Relaxed structures: Ge2SSe3

In Ge2SSe3, a fraction x of the Se atoms was replaced by Te. Every composition used one cell of 6 atoms with 3 of these sites, and the atoms and the lattice relaxed.

Ge2SSe3 (Cm), relaxed in rVV10 (our DFT code):
{"group": "Cm", "cell": {"a": 11.013, "b": 6.165, "c": 6.019, "beta": 123.02}, "sites": [["Ge", "4b", 0.5, 0.2523, 0.9984], ["S", "2a", 0.1248, 0, 0.9155], ["Se", "2a", 0.1365, 0.5, 0.3612], ["Se", "2a", 0.3654, 0.5, 0.0973], ["Se", "2a", 0.3694, 0, 0.6338]]}

Ge2SSe3 (Cm), relaxed in rev-vdW-DF2 (CP2K):
{"group": "Cm", "cell": {"a": 11.091, "b": 6.164, "c": 5.996, "beta": 122.61}, "sites": [["Ge", "4b", 0, 0.2477, 0.9986], ["S", "2a", 0.1227, 0, 0.9129], ["Se", "2a", 0.1335, 0.5, 0.3587], ["Se", "2a", 0.3677, 0.5, 0.0992], ["Se", "2a", 0.3722, 0, 0.6367]]}

Ge2STeSe2 (Cm), relaxed in BEEF-vdW (VASP) (doubtful: it relaxed to a cell whose proportions differ from the given one's by over 8%):
{"group": "Cm", "cell": {"a": 12.441, "b": 6.28, "c": 6.393, "beta": 119.6}, "sites": [["Ge", "4b", 0.4991, 0.2496, 0.9967], ["S", "2a", 0.3929, 0.5, 0.7111], ["Se", "2a", 0.1074, 0.5, 0.8799], ["Se", "2a", 0.3731, 0, 0.0672], ["Te", "2a", 0.1323, 0, 0.3609]]}

Ge2STeSe2 (Cm), relaxed in rev-vdW-DF2 (CP2K):
{"group": "Cm", "cell": {"a": 11.176, "b": 6.251, "c": 6.157, "beta": 121.36}, "sites": [["Ge", "4b", 0.0005, 0.2497, 0.0054], ["S", "2a", 0.1186, 0, 0.3199], ["Se", "2a", 0.1378, 0.5, 0.9221], ["Se", "2a", 0.3785, 0, 0.1237], ["Te", "2a", 0.3602, 0.5, 0.611]]}

Ge2STe3 (Cm), relaxed in BEEF-vdW (VASP):
{"group": "Cm", "cell": {"a": 12.271, "b": 6.523, "c": 6.795, "beta": 121.37}, "sites": [["Ge", "4b", 0.4993, 0.2568, 0.9963], ["S", "2a", 0.3954, 0.5, 0.7183], ["Te", "2a", 0.1249, 0.5, 0.8845], ["Te", "2a", 0.129, 0, 0.352], ["Te", "2a", 0.356, 0, 0.0651]]}

Ge2STe3 (Cm), relaxed in rev-vdW-DF2 (CP2K):
{"group": "Cm", "cell": {"a": 11.54, "b": 6.461, "c": 6.441, "beta": 123.75}, "sites": [["Ge", "4b", 0.0012, 0.2447, 0.0072], ["S", "2a", 0.1198, 0, 0.3185], ["Te", "2a", 0.1488, 0.5, 0.9163], ["Te", "2a", 0.36, 0.5, 0.6154], ["Te", "2a", 0.3651, 0, 0.1228]]}
